Relaxed structures: InGaSe2

In a sheet of InGaSe2, one In atom in 9 was replaced by Cd or Pb. All runs used one cell of 36 atoms, in which the atoms and the in-plane lattice relaxed.

Cd substituting for In in a sheet of InGaSe2, 1 in 9, spin-polarized, relaxed in PBEsol:
36
Lattice="11.6603 0 0 -5.8301 10.0981 0 0 0 18.116" pbc="T T F"
Se 5.83 1.111 6.495
Se 3.89 4.49 6.51
Se 7.77 4.49 6.51
Se -1.934 7.86 6.495
Se 1.934 7.86 6.495
Se 5.83 7.85 6.51
Se 1.96 1.112 6.589
Se 9.7 1.112 6.589
Se 0 4.507 6.589
Ga 3.926 2.255 7.644
Ga 7.734 2.255 7.644
Ga -1.972 5.639 7.644
Ga 1.972 5.639 7.644
Ga 5.83 5.61 7.628
Ga -3.876 8.937 7.644
Ga 3.876 8.937 7.644
Ga 0 8.976 7.644
Ga 0 2.244 7.661
In 3.91 2.243 10.249
In 7.75 2.243 10.249
In -1.954 5.631 10.249
In 1.954 5.631 10.249
In 5.83 5.61 10.233
In -3.874 8.956 10.249
In 3.874 8.956 10.249
Cd 0 2.244 10.289
In 0 8.976 10.26
Se 1.978 1.102 11.517
Se 9.683 1.102 11.517
Se 0 4.528 11.517
Se 5.83 1.116 11.604
Se 3.893 4.492 11.575
Se 7.767 4.492 11.575
Se 5.83 7.847 11.575
Se -1.938 7.857 11.604
Se 1.938 7.857 11.604

Pb substituting for In in a sheet of InGaSe2, 1 in 9, spin-polarized, relaxed in PBEsol:
36
Lattice="11.6589 0 0 -5.8295 10.0969 0 0 0 18.116" pbc="T T F"
Se 2.044 1.064 6.45
Se 5.829 1.121 6.536
Se 9.615 1.064 6.45
Se 3.884 4.486 6.541
Se 7.775 4.486 6.541
Se 0 4.604 6.45
Se -1.943 7.853 6.536
Se 1.943 7.853 6.536
Se 5.829 7.856 6.541
Ga 0 2.244 7.358
Ga 3.891 2.235 7.64
Ga 7.768 2.235 7.64
Ga -1.938 5.618 7.64
Ga 1.938 5.618 7.64
Ga -3.876 8.975 7.64
Ga 0 8.975 7.649
Ga 3.876 8.975 7.64
Ga 5.829 5.609 7.65
Pb 0 2.244 10.242
In 3.888 2.234 10.254
In 7.771 2.234 10.254
In -1.935 5.616 10.254
In 1.935 5.616 10.254
In 5.829 5.609 10.255
In -3.877 8.979 10.254
In 0 8.975 10.256
In 3.877 8.979 10.254
Se 5.829 1.122 11.598
Se 3.881 4.484 11.586
Se 7.778 4.484 11.586
Se -1.943 7.853 11.598
Se 1.943 7.853 11.598
Se 5.829 7.86 11.586
Se 2.017 1.079 11.68
Se 9.642 1.079 11.68
Se 0 4.573 11.68
